Mo5WAl8 (Amm2)

This crystal was derived from W3Al4 (I4/mmm) by replacing 83.3% of the W by Mo in an ordered pattern.

We optimised the atoms and lattice with plane-wave r2SCAN in VASP, keeping the symmetry. For comparison we relaxed it with the machine-learned potential PET-MAD-S 1.6.

Computing times, on virtual CPUs of a shared Intel Xeon server
Method | k-points | One run
r2SCAN (VASP) | 7×7×7 | not given
r2SCAN (GPAW) | 7×7×7 | 11 min on 8 CPUs
MS-PBEl (VASP) | 7×7×7 | not given
PET-MAD-S 1.6 | n/a | under 1 s on 1 CPU
One run is the wall time to compute the 14-atom cell from scratch, at fixed geometry with those k-points, plus any analysis of its bands, orbitals and charges, which differs between methods.

A machine-learned potential finds that this structure, once disturbed, distorts and gains at least 20 meV per atom. The density of states is a broadened average over interpolated bands, and can be 20% or more from the value at the Fermi level itself.

The crystal is orthorhombic (Amm2). Its primitive cell in fractional coordinates:
a, b, c = 4.532, 4.532, 10.608 Å; α, β, γ = 102.33°, 90°, 90°
Al 0 0.1437 0.2873
Al 0.5 0.6437 0.2873
Al 0.5 0.356 0.712
Al 0 0.8562 0.7125
Al 0 0.431 0.8621
Al 0.5 0.9311 0.8622
Al 0.5 0.0693 0.1385
Al 0 0.5688 0.1375
Mo 0 0.0001 0.0002
Mo 0.5 0.5001 0.0003
Mo 0 0.2838 0.5675
Mo 0.5 0.7837 0.5675
Mo 0 0.7163 0.4326
W 0.5 0.2163 0.4325

At 0 K, PET-MAD-S 1.6 finds it unstable, with imaginary vibration at the zone centre (down to 45i cm⁻¹).

Formation energy (eV/atom): r2SCAN gives −0.180, PET-MAD-S 1.6 gives −0.187
Volume per atom (Å³): r2SCAN gives 15.21, PET-MAD-S 1.6 gives 15.24
Density of states within 0.4 eV of E_F (states/eV per atom): r2SCAN gives 0.65

It has no band gap in r2SCAN, and the states at the Fermi level are mainly Mo d. The force field EAM has no result, as it relaxes the crystal to another structure.